Relaxed structures: MgCu6Zn6

Films of MgCu6Zn6 with (10-11) faces were cut to different thicknesses. Each has the bulk's composition, and bare surfaces. Indices refer to the conventional cell of the ordered crystal (P6/mmm). The in-plane lattice was held at the bulk's, and all atoms relaxed.

MgCu6Zn6 (P6/mmm), relaxed in PBEsol:
{"group": "P6/mmm", "cell": {"a": 4.904, "c": 8.36}, "sites": [["Cu", "6i", 0, 0.5, 0.2469], ["Mg", "1a", 0, 0, 0], ["Zn", "2c", "1/3", "2/3", 0], ["Zn", "2d", "1/3", "2/3", 0.5], ["Zn", "2e", 0, 0, 0.3425]]}

The (10-11) surface of MgCu6Zn6 (P6/mmm), 3.8 Å film, relaxed in r2SCAN:
13
Lattice="4.9233 0 0 -2.4617 9.4092 0 0 0 15.5937" pbc="T T F"
Zn 2.462 4.603 6.512
Zn 0 1.295 6.574
Cu 0 3.739 6.776
Cu -1.199 8.577 6.949
Cu 1.199 8.577 6.949
Zn 0 6.359 7.216
Mg 2.462 1.93 7.797
Zn 2.462 6.911 8.378
Cu 1.263 4.693 8.645
Cu 3.66 4.693 8.645
Cu 0 0.122 8.818
Zn 0 2.566 9.02
Zn 0 8.667 9.082

The (10-11) surface of MgCu6Zn6 (P6/mmm), 3.8 Å film, relaxed in PBEsol:
13
Lattice="4.9042 0 0 -2.4521 9.3768 0 0 0 15.5937" pbc="T T F"
Zn 2.452 4.59 6.513
Zn 0 1.295 6.574
Cu 0 3.731 6.78
Cu -1.196 8.546 6.945
Cu 1.196 8.546 6.945
Zn 0 6.337 7.215
Mg 2.452 1.924 7.797
Zn 2.452 6.887 8.379
Cu 1.256 4.679 8.649
Cu 3.648 4.679 8.649
Cu 0 0.116 8.813
Zn 0 2.553 9.02
Zn 0 8.634 9.081

The (10-11) surface of MgCu6Zn6 (P6/mmm), 7.6 Å film, relaxed in r2SCAN:
26
Lattice="4.9233 0 0 -2.4617 9.4092 0 0 0 19.3802" pbc="T T F"
Zn 0 1.266 6.496
Zn 2.462 4.585 6.638
Cu 0 3.69 6.879
Cu -1.193 8.536 6.881
Cu 1.193 8.536 6.881
Zn 0 6.31 7.096
Mg 2.462 1.89 7.626
Zn 2.462 6.948 8.379
Cu 0 0.068 8.723
Cu -1.216 4.759 8.788
Cu 1.216 4.759 8.788
Zn 0 2.588 9.104
Zn 0 8.758 9.107
Zn 2.462 3.203 10.276
Zn 0 6.443 10.273
Cu 1.246 1.033 10.592
Cu 3.678 1.033 10.592
Cu 2.462 5.723 10.657
Zn 2.462 8.252 11.001
Mg 0 3.901 11.754
Zn 0 8.89 12.284
Cu 2.462 2.101 12.501
Cu -1.193 6.664 12.499
Cu 1.193 6.664 12.499
Zn 0 1.206 12.742
Zn 2.462 4.525 12.884

The (10-11) surface of MgCu6Zn6 (P6/mmm), 7.6 Å film, relaxed in PBEsol:
26
Lattice="4.9042 0 0 -2.4521 9.3768 0 0 0 19.3802" pbc="T T F"
Zn 0 1.27 6.495
Zn 2.452 4.542 6.635
Cu 0 3.685 6.885
Cu -1.19 8.513 6.892
Cu 1.19 8.513 6.892
Zn 0 6.301 7.117
Mg 2.452 1.857 7.652
Zn 2.452 6.93 8.389
Cu 0 0.077 8.729
Cu -1.213 4.742 8.783
Cu 1.213 4.742 8.783
Zn 0 2.581 9.107
Zn 0 8.724 9.117
Zn 2.452 3.19 10.273
Zn 0 6.424 10.263
Cu 1.239 1.029 10.597
Cu 3.665 1.029 10.597
Cu 2.452 5.695 10.651
Zn 2.452 8.218 10.991
Mg 0 3.914 11.728
Zn 0 8.847 12.263
Cu 2.452 2.086 12.496
Cu -1.19 6.635 12.488
Cu 1.19 6.635 12.488
Zn 0 1.229 12.746
Zn 2.452 4.501 12.885

The (10-11) surface of MgCu6Zn6 (P6/mmm), 11.4 Å film, relaxed in r2SCAN:
39
Lattice="4.9233 0 0 -2.4617 9.4092 0 0 0 23.1668" pbc="T T F"
Zn 0 1.249 6.499
Zn 2.462 4.592 6.637
Cu 0 3.695 6.848
Cu -1.191 8.505 6.88
Cu 1.191 8.505 6.88
Zn 0 6.292 7.062
Mg 2.462 1.918 7.625
Zn 2.462 6.939 8.411
Cu 0 0.058 8.709
Cu -1.211 4.76 8.782
Cu 1.211 4.76 8.782
Zn 0 2.575 9.054
Zn 0 8.781 9.115
Zn 2.462 3.197 10.265
Zn 0 6.458 10.312
Cu 1.227 1.047 10.597
Cu 3.696 1.047 10.597
Cu 2.462 5.694 10.677
Zn 2.462 8.237 10.967
Mg 0 3.861 11.583
Zn 0 8.893 12.2
Cu 2.462 2.028 12.49
Cu -1.227 6.675 12.57
Cu 1.227 6.675 12.57
Zn 0 1.264 12.855
Zn 2.462 4.525 12.902
Zn 0 5.147 14.113
Zn 2.462 8.35 14.052
Cu 1.211 2.961 14.384
Cu 3.712 2.961 14.384
Cu 0 7.664 14.457
Zn 2.462 0.783 14.756
Mg 2.462 5.803 15.541
Zn 0 1.429 16.105
Cu 0 4.026 16.318
Cu -1.271 8.626 16.286
Cu 1.271 8.626 16.286
Zn 2.462 3.129 16.53
Zn 0 6.473 16.667

The (10-11) surface of MgCu6Zn6 (P6/mmm), 11.4 Å film, relaxed in PBEsol:
39
Lattice="4.9042 0 0 -2.4521 9.3768 0 0 0 23.1668" pbc="T T F"
Zn 0 1.256 6.502
Zn 2.452 4.53 6.64
Cu 0 3.691 6.861
Cu -1.189 8.488 6.899
Cu 1.189 8.488 6.899
Zn 0 6.287 7.098
Mg 2.452 1.868 7.662
Zn 2.452 6.921 8.423
Cu 0 0.068 8.723
Cu -1.209 4.743 8.783
Cu 1.209 4.743 8.783
Zn 0 2.568 9.062
Zn 0 8.736 9.135
Zn 2.452 3.186 10.268
Zn 0 6.425 10.31
Cu 1.223 1.044 10.606
Cu 3.681 1.044 10.606
Cu 2.452 5.672 10.675
Zn 2.452 8.209 10.967
Mg 0 3.847 11.583
Zn 0 8.862 12.2
Cu 2.452 2.023 12.492
Cu -1.223 6.651 12.561
Cu 1.223 6.651 12.561
Zn 0 1.27 12.856
Zn 2.452 4.509 12.898
Zn 2.452 8.336 14.032
Zn 0 5.127 14.105
Cu 1.209 2.952 14.384
Cu 3.695 2.952 14.384
Cu 0 7.627 14.443
Zn 2.452 0.774 14.744
Mg 2.452 5.826 15.505
Zn 0 1.408 16.069
Cu 0 4.004 16.306
Cu -1.263 8.584 16.268
Cu 1.263 8.584 16.268
Zn 2.452 3.165 16.527
Zn 0 6.439 16.665
